Relaxed structures: LaTaO4

Biaxial strain was applied to LaTaO4 in the (100) plane. Positive strain is tensile. The atoms and the rest of the lattice relaxed, so that the only stress is the imposed one.

LaTaO4 (Cmc21), relaxed in rev-vdW-DF2 (VASP):
{"group": "Cmc2_1", "cell": {"a": 3.965, "b": 14.68, "c": 5.642}, "sites": [["La", "4a", 0, 0.1708, 0.489], ["O", "4a", 0, 0.0866, 0.0684], ["O", "4a", 0, 0.2999, 0.7436], ["O", "4a", 0, 0.3357, 0.2667], ["O", "4a", 0, 0.4681, 0.8815], ["Ta", "4a", 0, 0.4143, 0.5368]]}

LaTaO4 (Cmc21), relaxed in r2SCAN+SOC (our DFT code):
{"group": "Cmc2_1", "cell": {"a": 3.951, "b": 14.707, "c": 5.648}, "sites": [["La", "4a", 0, 0.1711, 0.0108], ["O", "4a", 0, 0.0864, 0.4308], ["O", "4a", 0, 0.3011, 0.7574], ["O", "4a", 0, 0.3368, 0.2306], ["O", "4a", 0, 0.4693, 0.6209], ["Ta", "4a", 0, 0.4148, 0.9636]]}

LaTaO4 (Cmc21), -3% biaxial strain in the (100) plane, relaxed in HSE06 (our DFT code):
{"group": "Cmc2_1", "cell": {"a": 4.0, "b": 14.354, "c": 5.467}, "sites": [["La", "4a", 0, 0.168, 0.4949], ["O", "4a", 0, 0.0873, 0.0572], ["O", "4a", 0, 0.2996, 0.7477], ["O", "4a", 0, 0.3325, 0.2652], ["O", "4a", 0, 0.4673, 0.8837], ["Ta", "4a", 0, 0.4123, 0.5373]]}

LaTaO4 (Cmc21), -3% biaxial strain in the (100) plane, relaxed in PBEsol (our DFT code):
{"group": "Cmc2_1", "cell": {"a": 4.001, "b": 14.224, "c": 5.434}, "sites": [["La", "4a", 0, 0.1667, 0.0051], ["O", "4a", 0, 0.0871, 0.4454], ["O", "4a", 0, 0.2981, 0.7504], ["O", "4a", 0, 0.3303, 0.2369], ["O", "4a", 0, 0.4658, 0.6131], ["Ta", "4a", 0, 0.4114, 0.9631]]}

LaTaO4 (Cmc21), -3% biaxial strain in the (100) plane, relaxed in r2SCAN (our DFT code):
{"group": "Cmc2_1", "cell": {"a": 4.015, "b": 14.271, "c": 5.479}, "sites": [["La", "4a", 0, 0.1656, 0.003], ["O", "4a", 0, 0.0865, 0.4454], ["O", "4a", 0, 0.2987, 0.7519], ["O", "4a", 0, 0.3317, 0.2352], ["O", "4a", 0, 0.4667, 0.6155], ["Ta", "4a", 0, 0.4116, 0.9629]]}

LaTaO4 (Cmc21), -3% biaxial strain in the (100) plane, relaxed in SG4 (VASP):
{"group": "Cmc2_1", "cell": {"a": 4.003, "b": 14.247, "c": 5.427}, "sites": [["La", "4a", 0, 0.1672, 0.4951], ["O", "4a", 0, 0.0875, 0.054], ["O", "4a", 0, 0.298, 0.7502], ["O", "4a", 0, 0.3299, 0.2625], ["O", "4a", 0, 0.4658, 0.8869], ["Ta", "4a", 0, 0.4114, 0.5373]]}

LaTaO4 (Cmc21), -3% biaxial strain in the (100) plane, relaxed in r2SCAN+SOC (our DFT code):
{"group": "Cmc2_1", "cell": {"a": 4.015, "b": 14.266, "c": 5.478}, "sites": [["La", "4a", 0, 0.1655, 0.003], ["O", "4a", 0, 0.0865, 0.4453], ["O", "4a", 0, 0.2987, 0.752], ["O", "4a", 0, 0.3318, 0.2353], ["O", "4a", 0, 0.4667, 0.6156], ["Ta", "4a", 0, 0.4116, 0.9629]]}

LaTaO4 (Cmc21), -1.5% biaxial strain in the (100) plane, relaxed in HSE06 (our DFT code):
{"group": "Cmc2_1", "cell": {"a": 3.97, "b": 14.576, "c": 5.551}, "sites": [["La", "4a", 0, 0.1709, 0.0088], ["O", "4a", 0, 0.0874, 0.4355], ["O", "4a", 0, 0.3008, 0.7548], ["O", "4a", 0, 0.3349, 0.2324], ["O", "4a", 0, 0.4688, 0.6196], ["Ta", "4a", 0, 0.4139, 0.9628]]}

LaTaO4 (Cmc21), -1.5% biaxial strain in the (100) plane, relaxed in PBEsol (our DFT code):
{"group": "Cmc2_1", "cell": {"a": 3.97, "b": 14.444, "c": 5.518}, "sites": [["La", "4a", 0, 0.1698, 0.0091], ["O", "4a", 0, 0.0872, 0.4373], ["O", "4a", 0, 0.2993, 0.7533], ["O", "4a", 0, 0.3331, 0.2348], ["O", "4a", 0, 0.4672, 0.6164], ["Ta", "4a", 0, 0.4131, 0.9631]]}

LaTaO4 (Cmc21), -1.5% biaxial strain in the (100) plane, relaxed in r2SCAN (our DFT code):
{"group": "Cmc2_1", "cell": {"a": 3.983, "b": 14.491, "c": 5.564}, "sites": [["La", "4a", 0, 0.1685, 0.007], ["O", "4a", 0, 0.0864, 0.438], ["O", "4a", 0, 0.2999, 0.7549], ["O", "4a", 0, 0.3344, 0.2329], ["O", "4a", 0, 0.4679, 0.6181], ["Ta", "4a", 0, 0.4133, 0.963]]}

LaTaO4 (Cmc21), -1.5% biaxial strain in the (100) plane, relaxed in SG4 (VASP):
{"group": "Cmc2_1", "cell": {"a": 3.973, "b": 14.467, "c": 5.51}, "sites": [["La", "4a", 0, 0.1702, 0.0087], ["O", "4a", 0, 0.0877, 0.4381], ["O", "4a", 0, 0.2992, 0.7526], ["O", "4a", 0, 0.3326, 0.2353], ["O", "4a", 0, 0.4673, 0.6168], ["Ta", "4a", 0, 0.4129, 0.9625]]}

LaTaO4 (Cmc21), -1.5% biaxial strain in the (100) plane, relaxed in r2SCAN+SOC (our DFT code):
{"group": "Cmc2_1", "cell": {"a": 3.982, "b": 14.486, "c": 5.563}, "sites": [["La", "4a", 0, 0.1684, 0.0069], ["O", "4a", 0, 0.0863, 0.438], ["O", "4a", 0, 0.3, 0.7549], ["O", "4a", 0, 0.3345, 0.233], ["O", "4a", 0, 0.4679, 0.6182], ["Ta", "4a", 0, 0.4133, 0.963]]}

LaTaO4 (Cmc21), +1.5% biaxial strain in the (100) plane, relaxed in HSE06 (our DFT code):
{"group": "Cmc2_1", "cell": {"a": 3.913, "b": 15.02, "c": 5.72}, "sites": [["La", "4a", 0, 0.1768, 0.4847], ["O", "4a", 0, 0.0882, 0.0774], ["O", "4a", 0, 0.3028, 0.7429], ["O", "4a", 0, 0.3382, 0.2732], ["O", "4a", 0, 0.4729, 0.8724], ["Ta", "4a", 0, 0.4165, 0.5354]]}

LaTaO4 (Cmc21), +1.5% biaxial strain in the (100) plane, relaxed in PBEsol (our DFT code):
{"group": "Cmc2_1", "cell": {"a": 3.913, "b": 14.884, "c": 5.686}, "sites": [["La", "4a", 0, 0.1756, 0.016], ["O", "4a", 0, 0.0882, 0.4228], ["O", "4a", 0, 0.3013, 0.7568], ["O", "4a", 0, 0.337, 0.2297], ["O", "4a", 0, 0.4711, 0.6242], ["Ta", "4a", 0, 0.4157, 0.9644]]}

LaTaO4 (Cmc21), +1.5% biaxial strain in the (100) plane, relaxed in r2SCAN (our DFT code):
{"group": "Cmc2_1", "cell": {"a": 3.922, "b": 14.933, "c": 5.733}, "sites": [["La", "4a", 0, 0.1739, 0.0145], ["O", "4a", 0, 0.0868, 0.4241], ["O", "4a", 0, 0.302, 0.7589], ["O", "4a", 0, 0.3387, 0.2281], ["O", "4a", 0, 0.471, 0.6237], ["Ta", "4a", 0, 0.4162, 0.9648]]}

LaTaO4 (Cmc21), +1.5% biaxial strain in the (100) plane, relaxed in SG4 (VASP):
{"group": "Cmc2_1", "cell": {"a": 3.918, "b": 14.908, "c": 5.678}, "sites": [["La", "4a", 0, 0.1763, 0.0155], ["O", "4a", 0, 0.0888, 0.4236], ["O", "4a", 0, 0.3014, 0.7557], ["O", "4a", 0, 0.3364, 0.23], ["O", "4a", 0, 0.4715, 0.6254], ["Ta", "4a", 0, 0.4155, 0.9637]]}

LaTaO4 (Cmc21), +1.5% biaxial strain in the (100) plane, relaxed in r2SCAN+SOC (our DFT code):
{"group": "Cmc2_1", "cell": {"a": 3.921, "b": 14.928, "c": 5.732}, "sites": [["La", "4a", 0, 0.1738, 0.0144], ["O", "4a", 0, 0.0867, 0.4241], ["O", "4a", 0, 0.302, 0.759], ["O", "4a", 0, 0.3387, 0.2281], ["O", "4a", 0, 0.471, 0.6237], ["Ta", "4a", 0, 0.4162, 0.9648]]}

LaTaO4 (Cmc21), +3% biaxial strain in the (100) plane, relaxed in HSE06 (our DFT code):
{"group": "Cmc2_1", "cell": {"a": 3.887, "b": 15.242, "c": 5.805}, "sites": [["La", "4a", 0, 0.1801, 0.0177], ["O", "4a", 0, 0.089, 0.4175], ["O", "4a", 0, 0.3037, 0.7566], ["O", "4a", 0, 0.3386, 0.2229], ["O", "4a", 0, 0.4758, 0.6331], ["Ta", "4a", 0, 0.4174, 0.9661]]}

LaTaO4 (Cmc21), +3% biaxial strain in the (100) plane, relaxed in PBEsol (our DFT code):
{"group": "Cmc2_1", "cell": {"a": 3.886, "b": 15.104, "c": 5.77}, "sites": [["La", "4a", 0, 0.1788, 0.4814], ["O", "4a", 0, 0.089, 0.0831], ["O", "4a", 0, 0.3022, 0.743], ["O", "4a", 0, 0.3378, 0.2737], ["O", "4a", 0, 0.4738, 0.8705], ["Ta", "4a", 0, 0.4167, 0.5342]]}

LaTaO4 (Cmc21), +3% biaxial strain in the (100) plane, relaxed in r2SCAN (our DFT code):
{"group": "Cmc2_1", "cell": {"a": 3.893, "b": 15.153, "c": 5.818}, "sites": [["La", "4a", 0, 0.1765, 0.0178], ["O", "4a", 0, 0.0873, 0.4181], ["O", "4a", 0, 0.3028, 0.7596], ["O", "4a", 0, 0.34, 0.2252], ["O", "4a", 0, 0.473, 0.6268], ["Ta", "4a", 0, 0.4173, 0.9665]]}

LaTaO4 (Cmc21), +3% biaxial strain in the (100) plane, relaxed in rev-vdW-DF2 (VASP):
{"group": "Cmc2_1", "cell": {"a": 3.907, "b": 15.121, "c": 5.811}, "sites": [["La", "4a", 0, 0.1761, 0.0177], ["O", "4a", 0, 0.0876, 0.4182], ["O", "4a", 0, 0.3017, 0.7594], ["O", "4a", 0, 0.3393, 0.2283], ["O", "4a", 0, 0.4717, 0.6247], ["Ta", "4a", 0, 0.4167, 0.9656]]}

LaTaO4 (Cmc21), +3% biaxial strain in the (100) plane, relaxed in SG4 (VASP):
{"group": "Cmc2_1", "cell": {"a": 3.894, "b": 15.128, "c": 5.762}, "sites": [["La", "4a", 0, 0.1797, 0.0179], ["O", "4a", 0, 0.0897, 0.4179], ["O", "4a", 0, 0.3024, 0.7556], ["O", "4a", 0, 0.337, 0.2263], ["O", "4a", 0, 0.4745, 0.6315], ["Ta", "4a", 0, 0.4165, 0.9648]]}

LaTaO4 (Cmc21), +3% biaxial strain in the (100) plane, relaxed in r2SCAN+SOC (our DFT code):
{"group": "Cmc2_1", "cell": {"a": 3.892, "b": 15.148, "c": 5.817}, "sites": [["La", "4a", 0, 0.1764, 0.0177], ["O", "4a", 0, 0.0872, 0.4182], ["O", "4a", 0, 0.3028, 0.7597], ["O", "4a", 0, 0.3401, 0.2253], ["O", "4a", 0, 0.473, 0.6268], ["Ta", "4a", 0, 0.4173, 0.9664]]}

LaTaO4 (Cmc21), +3% biaxial strain in the (100) plane, other dimensions held, relaxed in HSE06 (our DFT code):
{"group": "Cmc2_1", "cell": {"a": 3.94, "b": 15.242, "c": 5.805}, "sites": [["La", "4a", 0, 0.1816, 0.0169], ["O", "4a", 0, 0.0897, 0.4211], ["O", "4a", 0, 0.3045, 0.7532], ["O", "4a", 0, 0.3364, 0.22], ["O", "4a", 0, 0.4776, 0.6378], ["Ta", "4a", 0, 0.4169, 0.9649]]}

LaTaO4 (Cmc21), +3% biaxial strain in the (100) plane, other dimensions held, relaxed in PBEsol (our DFT code):
{"group": "Cmc2_1", "cell": {"a": 3.941, "b": 15.104, "c": 5.77}, "sites": [["La", "4a", 0, 0.1803, 0.0178], ["O", "4a", 0, 0.0899, 0.4208], ["O", "4a", 0, 0.3029, 0.7536], ["O", "4a", 0, 0.3357, 0.2236], ["O", "4a", 0, 0.4755, 0.6339], ["Ta", "4a", 0, 0.4162, 0.9643]]}

LaTaO4 (Cmc21), +3% biaxial strain in the (100) plane, other dimensions held, relaxed in r2SCAN (our DFT code):
{"group": "Cmc2_1", "cell": {"a": 3.952, "b": 15.153, "c": 5.818}, "sites": [["La", "4a", 0, 0.178, 0.0169], ["O", "4a", 0, 0.0883, 0.4221], ["O", "4a", 0, 0.3034, 0.7561], ["O", "4a", 0, 0.3379, 0.2226], ["O", "4a", 0, 0.4747, 0.6311], ["Ta", "4a", 0, 0.4168, 0.9651]]}

LaTaO4 (Cmc21), +3% biaxial strain in the (100) plane, other dimensions held, relaxed in SG4 (VASP):
{"group": "Cmc2_1", "cell": {"a": 3.945, "b": 15.128, "c": 5.762}, "sites": [["La", "4a", 0, 0.181, 0.017], ["O", "4a", 0, 0.0905, 0.4216], ["O", "4a", 0, 0.303, 0.7524], ["O", "4a", 0, 0.335, 0.2238], ["O", "4a", 0, 0.4761, 0.6357], ["Ta", "4a", 0, 0.416, 0.9635]]}

LaTaO4 (Cmc21), +3% biaxial strain in the (100) plane, other dimensions held, relaxed in r2SCAN+SOC (our DFT code):
{"group": "Cmc2_1", "cell": {"a": 3.951, "b": 15.148, "c": 5.817}, "sites": [["La", "4a", 0, 0.1779, 0.0169], ["O", "4a", 0, 0.0883, 0.4221], ["O", "4a", 0, 0.3034, 0.7562], ["O", "4a", 0, 0.3379, 0.2226], ["O", "4a", 0, 0.4747, 0.6311], ["Ta", "4a", 0, 0.4167, 0.9651]]}
